Relaxed structures: TiO2

In TiO2, every Ti atom was replaced by Nb or Ta. Each began in the structure of TiO2, and the atoms and the lattice relaxed within its symmetry.

NbO2 (P42/mnm), held on the lattice of TiO2, relaxed in r2SCAN:
{"group": "P4_2/mnm", "cell": {"a": 4.597, "c": 2.954}, "sites": [["Nb", "2b", 0, 0, 0.5], ["O", "4g", 0.2045, 0.7955, 0]]}
